Relaxed structures: LaAuN

In LaAuN, every Au atom was replaced by Cu or Ag. Each began in the structure of LaAuN, and the atoms and the lattice relaxed within its symmetry.

LaAuN (P4/nmm), relaxed in AM05 (VASP):
{"group": "P4/nmm", "origin": 2, "cell": {"a": 3.643, "c": 8.001}, "sites": [["Au", "2c", 0.25, 0.25, 0.4197], ["La", "2c", 0.25, 0.25, 0.8347], ["N", "2c", 0.25, 0.25, 0.1333]]}

LaAuN (P4/nmm), relaxed in optPBE-vdW (VASP):
{"group": "P4/nmm", "origin": 2, "cell": {"a": 3.693, "c": 8.258}, "sites": [["Au", "2c", 0.25, 0.25, 0.42], ["La", "2c", 0.25, 0.25, 0.837], ["N", "2c", 0.25, 0.25, 0.1306]]}

LaAuN (P4/nmm), relaxed in TPSS (VASP):
{"group": "P4/nmm", "origin": 2, "cell": {"a": 3.667, "c": 8.161}, "sites": [["Au", "2c", 0.25, 0.25, 0.4202], ["La", "2c", 0.25, 0.25, 0.8349], ["N", "2c", 0.25, 0.25, 0.1322]]}

LaAuN (P4/nmm), relaxed in HSE06 (our DFT code):
{"group": "P4/nmm", "origin": 2, "cell": {"a": 3.66, "c": 8.2}, "sites": [["Au", "2c", 0.25, 0.25, 0.4177], ["La", "2c", 0.25, 0.25, 0.8383], ["N", "2c", 0.25, 0.25, 0.1327]]}

LaAuN (P4/nmm), relaxed in HISS (our DFT code):
{"group": "P4/nmm", "origin": 2, "cell": {"a": 3.655, "c": 8.219}, "sites": [["Au", "2c", 0.25, 0.25, 0.4165], ["La", "2c", 0.25, 0.25, 0.8386], ["N", "2c", 0.25, 0.25, 0.1337]]}

LaCuN (P4/nmm), unstable to distortion according to a learned potential, relaxed in PBEsol (our DFT code):
{"group": "P4/nmm", "origin": 2, "cell": {"a": 3.634, "c": 7.466}, "sites": [["Cu", "2c", 0.25, 0.25, 0.4181], ["La", "2c", 0.25, 0.25, 0.8258], ["N", "2c", 0.25, 0.25, 0.1508]]}

LaCuN (P4/nmm), unstable to distortion according to a learned potential, relaxed in AM05 (VASP):
{"group": "P4/nmm", "origin": 2, "cell": {"a": 3.635, "c": 7.482}, "sites": [["Cu", "2c", 0.25, 0.25, 0.4171], ["La", "2c", 0.25, 0.25, 0.8264], ["N", "2c", 0.25, 0.25, 0.1499]]}

LaCuN (P4/nmm), unstable to distortion according to a learned potential, relaxed in optPBE-vdW (VASP):
{"group": "P4/nmm", "origin": 2, "cell": {"a": 3.684, "c": 7.68}, "sites": [["Cu", "2c", 0.25, 0.25, 0.4185], ["La", "2c", 0.25, 0.25, 0.8279], ["N", "2c", 0.25, 0.25, 0.1489]]}

LaCuN (P4/nmm), unstable to distortion according to a learned potential, relaxed in HSE06 (our DFT code):
{"group": "P4/nmm", "origin": 2, "cell": {"a": 3.659, "c": 7.731}, "sites": [["Cu", "2c", 0.25, 0.25, 0.4129], ["La", "2c", 0.25, 0.25, 0.8313], ["N", "2c", 0.25, 0.25, 0.1462]]}

LaCuN (P4/nmm), unstable to distortion according to a learned potential, relaxed in HISS (our DFT code):
{"group": "P4/nmm", "origin": 2, "cell": {"a": 3.658, "c": 7.762}, "sites": [["Cu", "2c", 0.25, 0.25, 0.4111], ["La", "2c", 0.25, 0.25, 0.832], ["N", "2c", 0.25, 0.25, 0.1464]]}

LaAgN (P4/nmm), relaxed in PBEsol (our DFT code):
{"group": "P4/nmm", "origin": 2, "cell": {"a": 3.628, "c": 8.177}, "sites": [["Ag", "2c", 0.25, 0.25, 0.4207], ["La", "2c", 0.25, 0.25, 0.8397], ["N", "2c", 0.25, 0.25, 0.1321]]}

LaAgN (P4/nmm), relaxed in AM05 (VASP):
{"group": "P4/nmm", "origin": 2, "cell": {"a": 3.628, "c": 8.189}, "sites": [["Ag", "2c", 0.25, 0.25, 0.4199], ["La", "2c", 0.25, 0.25, 0.8403], ["N", "2c", 0.25, 0.25, 0.1315]]}

LaAgN (P4/nmm), relaxed in optPBE-vdW (VASP):
{"group": "P4/nmm", "origin": 2, "cell": {"a": 3.681, "c": 8.429}, "sites": [["Ag", "2c", 0.25, 0.25, 0.4214], ["La", "2c", 0.25, 0.25, 0.8425], ["N", "2c", 0.25, 0.25, 0.1301]]}

LaAgN (P4/nmm), relaxed in HSE06 (our DFT code):
{"group": "P4/nmm", "origin": 2, "cell": {"a": 3.66, "c": 8.409}, "sites": [["Ag", "2c", 0.25, 0.25, 0.4178], ["La", "2c", 0.25, 0.25, 0.8449], ["N", "2c", 0.25, 0.25, 0.13]]}

LaAgN (P4/nmm), relaxed in HISS (our DFT code):
{"group": "P4/nmm", "origin": 2, "cell": {"a": 3.658, "c": 8.426}, "sites": [["Ag", "2c", 0.25, 0.25, 0.4167], ["La", "2c", 0.25, 0.25, 0.8452], ["N", "2c", 0.25, 0.25, 0.1308]]}
